Relaxed structures: BeAg2GeO4

In BeAg2GeO4, a fraction x of the Ag atoms was replaced by Au. Every composition used one cell of 8 atoms with 2 of these sites, and the atoms and the lattice relaxed.

BeAg2GeO4 (I-4), relaxed in vdW-DF3-opt2 (Quantum ESPRESSO):
{"group": "I-4", "cell": {"a": 4.962, "c": 7.725}, "sites": [["Ag", "2a", 0, 0, 0], ["Ag", "2d", 0, 0.5, 0.75], ["Be", "2b", 0, 0, 0.5], ["Ge", "2c", 0, 0.5, 0.25], ["O", "8g", 0.1376, 0.2396, 0.3811]]}

BeAg2GeO4 (I-4), relaxed in r2SCAN+D3(BJ)-ATM (our DFT code):
{"group": "I-4", "cell": {"a": 4.946, "c": 7.634}, "sites": [["Ag", "2a", 0, 0, 0], ["Ag", "2d", 0, 0.5, 0.75], ["Be", "2b", 0, 0, 0.5], ["Ge", "2c", 0, 0.5, 0.25], ["O", "8g", 0.1346, 0.2406, 0.3807]]}

BeAg2GeO4 (I-4), relaxed in HISS+SOC (our DFT code):
{"group": "I-4", "cell": {"a": 4.933, "c": 7.694}, "sites": [["Ag", "2a", 0, 0, 0], ["Ag", "2d", 0, 0.5, 0.75], ["Be", "2b", 0, 0, 0.5], ["Ge", "2c", 0, 0.5, 0.25], ["O", "8g", 0.1328, 0.2423, 0.3798]]}

BeAgAuGeO4 (I-4), unstable to distortion according to a learned potential, relaxed in PBEsol (our DFT code):
{"group": "I-4", "cell": {"a": 4.903, "c": 7.826}, "sites": [["Ag", "2d", 0, 0.5, 0.75], ["Au", "2a", 0, 0, 0], ["Be", "2b", 0, 0, 0.5], ["Ge", "2c", 0, 0.5, 0.25], ["O", "8g", 0.1364, 0.2391, 0.3814]]}

BeAgAuGeO4 (I-4), unstable to distortion according to a learned potential, relaxed in vdW-DF3-opt2 (Quantum ESPRESSO):
{"group": "I-4", "cell": {"a": 4.953, "c": 7.826}, "sites": [["Ag", "2d", 0, 0.5, 0.75], ["Au", "2a", 0, 0, 0], ["Be", "2b", 0, 0, 0.5], ["Ge", "2c", 0, 0.5, 0.25], ["O", "8g", 0.1342, 0.2391, 0.3813]]}

BeAgAuGeO4 (I-4), unstable to distortion according to a learned potential, relaxed in r2SCAN+D3(BJ)-ATM (our DFT code):
{"group": "I-4", "cell": {"a": 4.933, "c": 7.755}, "sites": [["Ag", "2d", 0, 0.5, 0.75], ["Au", "2a", 0, 0, 0], ["Be", "2b", 0, 0, 0.5], ["Ge", "2c", 0, 0.5, 0.25], ["O", "8g", 0.1311, 0.2404, 0.3811]]}

BeAgAuGeO4 (I-4), unstable to distortion according to a learned potential, relaxed in HSE06 (our DFT code):
{"group": "I-4", "cell": {"a": 4.942, "c": 7.824}, "sites": [["Ag", "2d", 0, 0.5, 0.75], ["Au", "2a", 0, 0, 0], ["Be", "2b", 0, 0, 0.5], ["Ge", "2c", 0, 0.5, 0.25], ["O", "8g", 0.1304, 0.2418, 0.381]]}

BeAgAuGeO4 (I-4), unstable to distortion according to a learned potential, relaxed in HISS+SOC (our DFT code):
{"group": "I-4", "cell": {"a": 4.91, "c": 7.816}, "sites": [["Ag", "2d", 0, 0.5, 0.75], ["Au", "2a", 0, 0, 0], ["Be", "2b", 0, 0, 0.5], ["Ge", "2c", 0, 0.5, 0.25], ["O", "8g", 0.1311, 0.2434, 0.381]]}

BeAu2GeO4 (I-4), unstable to distortion according to a learned potential, relaxed in vdW-DF3-opt2 (Quantum ESPRESSO):
{"group": "I-4", "cell": {"a": 4.955, "c": 7.889}, "sites": [["Au", "2a", 0, 0, 0], ["Au", "2d", 0, 0.5, 0.75], ["Be", "2b", 0, 0, 0.5], ["Ge", "2c", 0, 0.5, 0.25], ["O", "8g", 0.1309, 0.2385, 0.3808]]}

BeAu2GeO4 (I-4), unstable to distortion according to a learned potential, relaxed in r2SCAN+D3(BJ)-ATM (our DFT code):
{"group": "I-4", "cell": {"a": 4.934, "c": 7.829}, "sites": [["Au", "2a", 0, 0, 0], ["Au", "2d", 0, 0.5, 0.75], ["Be", "2b", 0, 0, 0.5], ["Ge", "2c", 0, 0.5, 0.25], ["O", "8g", 0.1275, 0.2397, 0.3804]]}

BeAu2GeO4 (I-4), unstable to distortion according to a learned potential, relaxed in HISS+SOC (our DFT code):
{"group": "I-4", "cell": {"a": 4.903, "c": 7.887}, "sites": [["Au", "2a", 0, 0, 0], ["Au", "2d", 0, 0.5, 0.75], ["Be", "2b", 0, 0, 0.5], ["Ge", "2c", 0, 0.5, 0.25], ["O", "8g", 0.1287, 0.2417, 0.3797]]}
